Relaxed structures: Sr2MgMoO6

One point defect at a time was put into Sr2MgMoO6: Sr-on-Mg antisite; Mg-on-Mo antisite. The perfect cell has 40 atoms. Its lattice was held, and the atoms relaxed.

Sr2MgMoO6 (I4/m), relaxed in PBE (VASP):
{"group": "I4/m", "cell": {"a": 5.611, "c": 8.033}, "sites": [["Mg", "2b", 0, 0, 0.5], ["Mo", "2a", 0, 0, 0], ["O", "4e", 0, 0, 0.2408], ["O", "8h", 0.2029, 0.7222, 0], ["Sr", "4d", 0, 0.5, 0.25]]}

A neutral Sr-on-Mg antisite in Sr2MgMoO6 (I4/m), 40-atom cell, relaxed in PBE (VASP):
{"group": "I4/m", "cell": {"a": 7.935, "c": 16.065}, "sites": [["Mg", "2a", 0, 0, 0], ["Mg", "4d", 0, 0.5, 0.25], ["Mo", "4c", 0, 0.5, 0], ["Mo", "4e", 0, 0, 0.2441], ["O", "4e", 0, 0, 0.1244], ["O", "4e", 0, 0, 0.3598], ["O", "8g", 0, 0.5, 0.121], ["O", "8h", 0.0649, 0.263, 0], ["O", "8h", 0.0752, 0.2764, 0.5], ["O", "16i", 0.0257, 0.7584, 0.2449], ["Sr", "2b", 0, 0, 0.5], ["Sr", "16i", 0.244, 0.2484, 0.1291]]}

A neutral Mg-on-Mo antisite in Sr2MgMoO6 (I4/m), 40-atom cell, spin-polarized, relaxed in PBE (VASP):
{"group": "I4/m", "cell": {"a": 7.935, "c": 16.065}, "sites": [["Mg", "2a", 0, 0, 0], ["Mg", "4c", 0, 0.5, 0], ["Mg", "4e", 0, 0, 0.2532], ["Mo", "2b", 0, 0, 0.5], ["Mo", "4d", 0, 0.5, 0.25], ["O", "4e", 0, 0, 0.1271], ["O", "4e", 0, 0, 0.3806], ["O", "8g", 0, 0.5, 0.1299], ["O", "8h", 0.0225, 0.7498, 0], ["O", "8h", 0.0266, 0.7587, 0.5], ["O", "16i", 0.0406, 0.2605, 0.2517], ["Sr", "16i", 0.2438, 0.2456, 0.1227]]}
